Relaxed structures: CrMnSi2

A uniaxial stress strained CrMnSi2 along [010]. Positive strain is tensile. The atoms and the rest of the lattice relaxed, so that the only stress is the imposed one.

CrMnSi2 (P21), spin-polarized, relaxed in PBE (Quantum ESPRESSO):
{"group": "P2_1", "cell": {"a": 4.577, "b": 4.544, "c": 4.585, "beta": 90.54}, "sites": [["Cr", "2a", 0.1082, 0.1371, 0.1336], ["Mn", "2a", 0.3865, 0.3624, 0.6373], ["Si", "2a", 0.0966, 0.6548, 0.3511], ["Si", "2a", 0.4084, 0.8458, 0.8442]]}

CrMnSi2 (P21), +1% uniaxial strain along [010], spin-polarized, relaxed in PBE (Quantum ESPRESSO):
{"group": "P2_1", "cell": {"a": 4.566, "b": 4.59, "c": 4.574, "beta": 90.52}, "sites": [["Cr", "2a", 0.1093, 0.1366, 0.1352], ["Mn", "2a", 0.3857, 0.3631, 0.6381], ["Si", "2a", 0.0972, 0.6545, 0.3496], ["Si", "2a", 0.4075, 0.8458, 0.8436]]}

CrMnSi2 (P21), +2% uniaxial strain along [010], spin-polarized, relaxed in PBE (Quantum ESPRESSO):
{"group": "P2_1", "cell": {"a": 4.556, "b": 4.635, "c": 4.564, "beta": 90.5}, "sites": [["Cr", "2a", 0.1104, 0.1362, 0.1367], ["Mn", "2a", 0.3848, 0.3638, 0.6388], ["Si", "2a", 0.0978, 0.6543, 0.348], ["Si", "2a", 0.4066, 0.8457, 0.843]]}

CrMnSi2 (P21), +3% uniaxial strain along [010], spin-polarized, relaxed in PBE (Quantum ESPRESSO):
{"group": "P2_1", "cell": {"a": 4.545, "b": 4.681, "c": 4.553, "beta": 90.47}, "sites": [["Cr", "2a", 0.1116, 0.1359, 0.1384], ["Mn", "2a", 0.3838, 0.3645, 0.6395], ["Si", "2a", 0.0985, 0.6542, 0.3463], ["Si", "2a", 0.4056, 0.8455, 0.8425]]}

CrMnSi2 (P21), +3% uniaxial strain along [010], other dimensions held, spin-polarized, relaxed in PBE (Quantum ESPRESSO):
{"group": "P2_1", "cell": {"a": 4.577, "b": 4.681, "c": 4.585, "beta": 90.54}, "sites": [["Cr", "2a", 0.1117, 0.1358, 0.1374], ["Mn", "2a", 0.3843, 0.3645, 0.6382], ["Si", "2a", 0.0972, 0.6546, 0.347], ["Si", "2a", 0.4062, 0.8452, 0.843]]}
